Computed properties of Mn6MoW2 (Fmmm)

This crystal was modelled from Ti2Mo (I4/mmm) by replacing Ti by Mn, then replacing 66.7% of the Mo by W in an ordered pattern.

r2SCAN: meta-GGA DFT, gave the structure
PBEsol: plane-wave DFT, relaxed for itself

Computing times, on virtual CPUs of a shared AMD EPYC server
Method | k-points | One run
r2SCAN | 9×9×9 | 2.6 min on 2 CPUs
PBEsol | 9×9×9 | 2.6 min on 1 CPU
PBEsol+DMFT (w2dynamics) | 8×8×8 | not given
One run is the wall time to compute the 9-atom cell from scratch, at fixed geometry with those k-points, plus any analysis of its bands, orbitals and charges, which differs between methods. DMFT's k-points and times are for primitive cells, which can have fewer atoms, and one run covers its bands and all the iterations of its loop.

r2SCAN tends to overstate a metal's moments. The formation energy's elemental references include antiferromagnetic fcc Mn. The density of states is a broadened average over interpolated bands, and can be 20% or more from the value at the Fermi level itself. Bulk Mn6MoW2 was computed with parallel spins. At its relaxed geometry under PBEsol, one antiparallel start ends within 15 meV per magnetic atom, so the true order is left open. That test may not hold for r2SCAN, which finds much larger moments.

{"space_group": "Fmmm (No. 69)", "abc_angstrom": [4.482, 8.508, 13.445], "angles": [90, 90, 90], "sites": [["Mn", "16m", 0, 0.1609, 0.1665], ["Mn", "8h", 0, 0.3408, 0], ["W", "8i", 0, 0, 0.3328], ["Mo", "4a", 0, 0, 0]]}

At 0 K, r2SCAN finds no imaginary vibration at the zone centre, though PBEsol finds it unstable, with imaginary vibration at the zone centre (down to 70i cm⁻¹). In r2SCAN it is unstable against its elements.

Property | Method and value
Formation energy (eV/atom) | PBEsol gives 0.138
Spin moment per atom (μB) | PBEsol gives 0.77
Volume per atom (Å³) | PBEsol gives 12.45
Density of states within 0.4 eV of E_F (states/eV per atom) | PBEsol gives 1.47

The machine-learned potential SevenNet-l3i5 has no result, as it relaxes the crystal to another structure. Dynamical mean-field theory (PBEsol+DMFT in w2dynamics; U = 6 eV and J = 0.76 eV on Mn d; U = 3.2 eV and J = 0.53 eV on Mo d) describes the paramagnet at 600 K. Such results depend on U and J. The paramagnet is a metal whose carriers scatter strongly off the large moments of Mn, so no mass enhancement is given. It has unscreened d moments of up to 2.1 μB.